Crystal record: Sc4SeO2 (R-3m)

This crystal was built from Sc4SeS2 (R-3m) by replacing S by O.

VASP relaxed the cell in r2SCAN, with PBE PAW potentials (O, Sc_sv, Se), a 520 eV cutoff, Gaussian smearing of 0.1 eV. A copy was also relaxed with PBEsol (VASP) and the machine-learned potential SevenNet-0.

Computing times, on virtual CPUs of a shared AMD EPYC server
Method | k-points | One run
r2SCAN (VASP) | 14×14×14 | 3.1 min on 16 CPUs
PBEsol (VASP) | 14×14×14 | 3 min on 8 CPUs
mBEEF (VASP) | 14×14×14 | 8.4 min on 8 CPUs
SevenNet-0 | n/a | under 1 s on 1 CPU
One run is the wall time to compute the 7-atom cell from scratch, at fixed geometry with those k-points, plus any analysis of its bands, orbitals and charges, which differs between methods.

The density of states is a broadened average over interpolated bands, and can be 20% or more from the value at the Fermi level itself.

The crystal is trigonal, R-3m (No. 166, hexagonal axes), with a = 3.375 Å, c = 33.246 Å. Its sites are O 6c (0, 0, 0.4217); Sc 6c (0, 0, 0.1269), 6c (0, 0, 0.2770); Se 3a (0, 0, 0).

Property | r2SCAN | PBEsol | SevenNet-0
Formation energy (eV/atom) | −2.232 | −2.151 | −2.182
Volume per atom (Å³) | 15.62 | 15.11 | 15.02
Bulk modulus (GPa) | n/a | n/a | 183
Density of states at E_F (states/eV per atom) | 0.46 | 0.49 | n/a

It has no band gap in r2SCAN, and the states at the Fermi level are mainly Sc d.

At 0 K, SevenNet-0 finds no imaginary vibration in a supercell of 28 atoms.